CdAl2SeTe3 (P1)

CdAl2SeTe3 was built from ZnAl2SeTe3 (P1) by replacing Zn by Cd.

How was it computed?
The DFT code relaxed the cell in PBEsol, with the DFT code's soft PAW datasets, plane waves to 420 eV, Gaussian smearing of 0.1 eV. A copy was also relaxed with the hybrid HSE06, the hybrid HISS+SOC and the machine-learned potential MACE-MPA-0.

Computing times, on virtual CPUs of a shared AMD EPYC server
Method | k-points | One run
PBEsol | 7×7×6 | 2.6 min on 1 CPU
r2SCAN | 7×7×6 | 81 s on 2 CPUs
HSE06 | 7×7×6 | 1.9 min on 8 CPUs
HISS+SOC | 3×3×3 | 3.4 min on 6 CPUs
MACE-MPA-0 | n/a | under 1 s on 1 CPU
One run is the wall time to compute the 7-atom cell from scratch, at fixed geometry with those k-points, plus any analysis of its bands, orbitals and charges, which differs between methods. Semilocal runs correct the energies, forces and stresses of HISS+SOC for a coarse k-mesh, and a single run's time leaves them out.

HISS is a doubly range-separated hybrid on PBE, with exact exchange only at middle range.

Where are the atoms?
Triclinic, P1 (No. 1), with a = 6.035 Å, b = 6.076 Å, c = 7.112 Å, α = 114.9°, β = 113.7°, γ = 91.2°
Al (0.248, 0.723, 0.485), (0.482, 0.483, 0.003)
Cd (0.998, 0.000, 0.999)
Se (0.392, 0.386, 0.265)
Te (0.098, 0.569, 0.718), (0.604, 0.129, 0.716), (0.859, 0.873, 0.279)

Al has 1 Se at 2.42 and 3 Te at 2.63 Å; Cd has 1 Se at 2.67 and 3 Te at 2.80 to 2.81 Å.

What does the calculation predict?
Property | Method and value
Band gap (eV) | PBEsol gives 1.67, HSE06 gives 2.52, HISS+SOC gives 2.67
Formation energy (eV/atom) | PBEsol gives −0.493, HSE06 gives −0.686, MACE-MPA-0 gives −0.579
Volume per atom (Å³) | PBEsol gives 30.11, HSE06 gives 31.32, HISS+SOC gives 30.92, MACE-MPA-0 gives 32.20
Bulk modulus (GPa) | MACE-MPA-0 gives 31
Harmonic-mean electron mass (m_e) | HSE06 gives 0.199, HISS+SOC gives 0.222
Harmonic-mean hole mass (m_e) | HISS+SOC gives 0.37
Shear modulus (GPa) | MACE-MPA-0 gives 17

In PBEsol the gap is direct; the valence edge is mainly Te p.

What is known of its stability?
At 0 K, PBEsol finds no imaginary vibration at the zone centre.